Relaxed structures from a DFT study of interstitial Pd in MgO (Fm-3m)

They can include metastable forms and reference structures, such as a clean host or a free molecule. Learned potentials proposed many of the starting structures, and made any amorphous part.

A periodic cell (Mg39O39Pd, charge +3, atomic moments summing to 0.9 μB), relaxed in r2SCAN:
79
Lattice="-6.306 4.204 6.306 -6.306 -6.306 4.204 6.306 4.204 6.306" pbc="T T T"
O -2.086 -2.068 2.088
O 0.057 0.061 2.185
Mg -1.926 0.041 2.268
Mg 2.219 2.105 4.116
Mg -4.21 -4.183 4.197
O -4.185 -2.081 4.192
Mg -2.098 -2.089 4.205
O -2.019 0.064 4.248
O -4.239 2.115 4.227
Mg -4.198 0.017 4.256
Mg 0.04 -0.039 4.255
Mg -2.21 2.129 4.253
O 0.103 2.489 4.316
O -6.349 -2.088 6.122
Mg -6.259 -4.171 6.214
Mg -4.166 -2.093 6.189
Mg -6.281 0.022 6.22
O -4.205 -4.188 6.283
O -2.043 -2.085 6.256
O -4.202 0.012 6.279
Mg -2.081 0.004 6.305
O 0.026 0.057 6.291
O -6.28 2.081 6.345
Mg -4.218 2.111 6.31
O -2.145 2.109 6.311
O 2.088 2.313 6.29
Mg -2.241 4.223 6.333
O 4.411 4.218 6.342
Mg -0.107 2.104 6.416
O -0.312 4.222 6.593
Mg 2.64 4.156 6.819
Mg -6.845 -2.023 7.89
O -3.895 -2.088 8.118
Mg -4.099 0.03 8.295
O -8.616 -2.085 8.369
Mg -1.965 -2.089 8.378
O -6.295 -0.18 8.422
Mg -8.515 0.048 8.417
O -2.061 0.025 8.4
Mg 0.012 0.024 8.402
Mg -6.287 2.126 8.409
O -4.232 2.076 8.42
Mg -2.125 2.129 8.406
O -0.005 2.122 8.432
Mg -4.204 4.234 8.415
Mg 2.075 2.111 8.491
O -2.163 4.219 8.456
Mg -0.04 4.227 8.523
O 2.143 4.222 8.588
Pd -5.253 -2.086 9.456
O -4.31 -0.355 10.396
Mg -12.541 -2.087 10.516
O -10.542 -2.088 10.522
O -8.452 0.028 10.485
Mg -1.997 0.004 10.458
O 0.032 0.019 10.485
O -6.294 2.076 10.476
O -2.188 2.069 10.463
Mg -0.009 2.116 10.454
Mg -4.246 2.173 10.456
Mg -2.107 4.222 10.507
O -0.021 4.215 10.52
O -4.218 4.263 10.541
O -2.061 6.309 10.532
Mg 0.003 6.317 10.515
Mg -6.426 0.03 10.596
Mg -2.28 2.093 12.443
O -4.263 2.073 12.526
Mg -8.409 0.016 12.611
O -6.308 0.015 12.633
O -2.103 0.016 12.61
Mg -6.309 2.104 12.602
Mg -4.225 4.212 12.608
O -2.12 4.202 12.624
Mg -1.997 6.29 12.6
Mg -4.253 -0.001 12.701
O -6.276 2.12 14.7
Mg -4.277 2.118 14.706
O -4.233 4.257 14.673

A periodic cell (Mg39O39Pd, charge +1, atomic moments summing to 1 μB), relaxed in r2SCAN:
79
Lattice="-6.306 4.204 6.306 -6.306 -6.306 4.204 6.306 4.204 6.306" pbc="T T T"
O -2.093 -2.109 2.096
O 0.039 -0.028 2.132
Mg -1.957 -0.024 2.237
Mg 2.169 2.081 4.143
Mg -4.215 -4.229 4.194
O -4.197 -2.129 4.184
Mg -2.087 -2.133 4.195
Mg -4.201 -0.026 4.24
O -2.068 -0.02 4.233
Mg 0.027 -0.013 4.231
O -4.228 2.076 4.211
Mg -2.17 2.053 4.226
O -0.049 2.135 4.163
O -6.349 -2.133 6.141
Mg -6.283 -4.251 6.247
Mg -4.168 -2.136 6.19
O -2.031 -2.129 6.235
O -4.211 -4.24 6.274
Mg -6.301 -0.012 6.251
O -4.208 -0.024 6.274
Mg -2.089 -0.039 6.303
O 0.011 0.008 6.3
O -6.293 2.06 6.307
Mg -4.219 2.064 6.301
O -2.148 2.06 6.304
O 2.15 2.131 6.345
Mg -6.255 4.171 6.31
O -4.237 4.172 6.31
Mg -2.234 4.181 6.334
O 4.375 4.179 6.337
Mg -0.074 2.083 6.365
O -0.337 4.179 6.614
Mg 2.574 4.178 6.76
Mg -6.786 -2.136 7.941
O -3.875 -2.128 8.088
Mg -4.136 -0.031 8.335
O -8.587 -2.129 8.364
Mg -1.978 -2.13 8.368
O -6.362 -0.082 8.356
Mg -8.475 0.004 8.407
O -2.064 -0.01 8.398
Mg 0.007 -0.014 8.4
O -4.223 2.042 8.402
Mg -6.297 2.05 8.399
Mg -2.122 2.09 8.399
O -0.004 2.074 8.427
Mg -4.215 4.173 8.426
Mg 2.088 2.06 8.452
O -2.181 4.179 8.466
Mg -0.044 4.186 8.511
O 2.138 4.183 8.56
Pd -5.259 -2.122 9.453
O -4.162 -0.085 10.539
O -8.451 -0.013 10.489
Mg -2.043 -0.003 10.476
O 0.015 -0.027 10.491
O -6.298 2.051 10.479
Mg -4.239 2.063 10.471
O -2.144 2.07 10.469
Mg -0.012 2.075 10.461
O -4.22 4.203 10.529
Mg -2.125 4.183 10.507
O -0.015 4.178 10.518
O -2.067 6.268 10.519
Mg 0.003 6.278 10.508
Mg -6.382 -0.028 10.561
Mg -2.255 2.074 12.465
Mg -8.412 -0.026 12.606
O -6.307 -0.016 12.632
O -2.106 -0.026 12.606
Mg -6.303 2.081 12.582
O -4.251 2.078 12.569
Mg -4.221 4.203 12.609
O -2.12 4.158 12.605
Mg -2.043 6.248 12.6
Mg -4.234 -0.006 12.658
O -6.281 2.082 14.698
Mg -4.263 2.083 14.698
O -4.225 4.194 14.7

A periodic cell (Mg39O39Pd, charge +1, atomic moments summing to 1 μB), relaxed in r2SCAN:
79
Lattice="-6.306 4.204 6.306 -6.306 -6.306 4.204 6.306 4.204 6.306" pbc="T T T"
Mg -1.621 -0.467 2.137
O 0.179 -0.044 2.13
Mg -4.193 -4.214 4.229
O -4.197 -2.134 4.24
Mg -4.27 -0.062 4.225
O -2.053 -0.041 4.172
O -4.252 2.141 4.173
O 0.046 2.1 4.246
Mg 2.117 2.098 4.242
Mg -2.028 2.161 4.223
Mg -2.124 -2.161 4.251
Mg 0.068 0.022 4.253
Mg -6.174 -4.176 6.33
O -4.171 -4.201 6.338
O -8.071 -3.896 6.331
Mg -4.193 -2.084 6.337
O -2.141 -2.072 6.334
O -6.227 -2.044 6.331
Mg -6.283 -0.003 6.327
O -4.187 0.019 6.307
Mg -2.129 0.027 6.319
O -0.034 0.029 6.326
Mg -4.186 2.098 6.306
O -2.113 2.096 6.297
Mg -0.013 2.099 6.346
O 2.106 2.07 6.33
Mg 2.034 4.131 6.337
O -4.183 4.191 6.316
Mg -2.109 4.196 6.32
O -0.038 4.194 6.316
O -6.289 2.096 6.352
O 4.26 4.153 6.389
O -8.404 -2.083 8.436
Mg -6.286 -2.112 8.42
Mg -8.396 -0.049 8.435
O -6.265 -0.041 8.439
Mg -4.169 -0.039 8.447
Mg -0.015 -0.009 8.439
O -8.365 1.937 8.439
Mg -6.153 1.954 8.436
O -0.071 2.032 8.435
Mg 2.067 1.986 8.442
O -4.157 2.059 8.432
Mg -2.105 2.073 8.429
O 1.773 3.884 8.434
Mg -4.145 4.188 8.427
O -2.127 4.189 8.428
Mg -0.124 4.164 8.437
Pd 3.158 5.249 8.427
O -4.185 -2.108 8.468
Mg -2.111 -2.111 8.46
O -2.11 -0.031 8.459
Mg -12.546 -2.103 10.506
O -8.424 -0.02 10.537
Mg -6.365 -0.034 10.513
O 0.043 -0.021 10.524
Mg -2.026 0.051 10.538
O -6.303 2.096 10.536
Mg -4.174 2.148 10.516
O -2.101 2.122 10.526
Mg 0.005 2.096 10.536
O -4.18 4.211 10.536
Mg -2.104 4.202 10.537
O -0.034 4.213 10.548
O -4.246 0.029 10.595
O -2.115 6.307 10.553
Mg -0.059 6.294 10.568
Mg -8.459 0.003 12.646
O -6.477 0.031 12.637
Mg -4.676 0.454 12.636
Mg -6.452 2.237 12.636
Mg -2.058 2.205 12.629
O -4.24 2.255 12.633
Mg -4.208 4.24 12.637
O -2.087 4.212 12.638
Mg -2.107 6.251 12.624
O -6.315 2.096 14.721
O -4.211 4.184 14.74
Mg -4.191 2.146 14.755
